Tetragonal Hf3TiMo2Pt2 from first principles

Hf3TiMo2Pt2 was derived from Hf2MoPt (P4/mmm) by replacing 25% of the Hf by Ti in an ordered pattern.

We optimised the atoms and lattice with plane-wave r2SCAN, keeping the symmetry. For comparison we relaxed it with PBEsol and the machine-learned potential MACE-MPA-0.

Computing times, on virtual CPUs of a shared AMD EPYC server
Method | k-points | One run
r2SCAN | 9×9×9 | 2.2 min on 1 CPU
PBEsol | 9×9×9 | 98 s on 1 CPU
r2SCAN (second run) | 9×9×9 | 81 s on 1 CPU
MACE-MPA-0 | n/a | under 1 s on 1 CPU
One run is the wall time to compute the 8-atom cell from scratch, at fixed geometry with those k-points, plus any analysis of its bands, orbitals and charges, which differs between methods.

The density of states is a broadened average over interpolated bands, and can be 20% or more from the value at the Fermi level itself.

Property | r2SCAN | PBEsol | MACE-MPA-0
Formation energy (eV/atom) | −0.656 | −0.612 | −0.638
Volume per atom (Å³) | 17.46 | 17.07 | 17.62
Bulk modulus (GPa) | n/a | 190 | 163
Density of states within 0.4 eV of E_F (states/eV per atom) | 0.63 | 0.66 | n/a
Shear modulus (GPa) | n/a | 65 | 56
Debye temperature from elasticity (K) | n/a | 278 | 260

It has no band gap in r2SCAN, and the states at the Fermi level are mainly Mo d and Hf d.

At 0 K, r2SCAN finds no imaginary vibration at the zone centre. Its r2SCAN energy of mixing from Hf2MoPt and Ti2MoPt in the P4/mmm structure is +15 meV/atom.

The crystal is tetragonal (I4mm). Its primitive cell in fractional coordinates:
a, b, c = 4.665, 4.665, 7.217 Å; α, β, γ = 108.86°, 108.86°, 90°
Mo 0.0034 0.5034 0.0067
Mo 0.5034 0.0034 0.0067
Ti 0.1171 0.1171 0.2343
Hf 0.6236 0.6236 0.2473
Hf 0.3758 0.3758 0.7516
Hf 0.8788 0.8788 0.7576
Pt 0.249 0.749 0.4979
Pt 0.749 0.249 0.4979